Relaxed structures: Na4IrO4

Hydrostatic pressure was applied to Na4IrO4. The atoms and the lattice relaxed at each pressure.

Na4IrO4 (I4/m), at 5 GPa, relaxed in PBEsol (VASP):
{"group": "I4/m", "cell": {"a": 6.91, "c": 4.589}, "sites": [["Ir", "2a", 0, 0, 0], ["Na", "8h", 0.084, 0.2992, 0.5], ["O", "8h", 0.0879, 0.2613, 0]]}

Na4IrO4 (I4/m), at 10 GPa, relaxed in PBEsol (VASP):
{"group": "I4/m", "cell": {"a": 6.792, "c": 4.503}, "sites": [["Ir", "2a", 0, 0, 0], ["Na", "8h", 0.0822, 0.2981, 0.5], ["O", "8h", 0.0897, 0.2645, 0]]}

Na4IrO4 (I4/m), at 15 GPa, relaxed in PBEsol (VASP):
{"group": "I4/m", "cell": {"a": 6.699, "c": 4.435}, "sites": [["Ir", "2a", 0, 0, 0], ["Na", "8h", 0.0813, 0.2969, 0.5], ["O", "8h", 0.0908, 0.2671, 0]]}
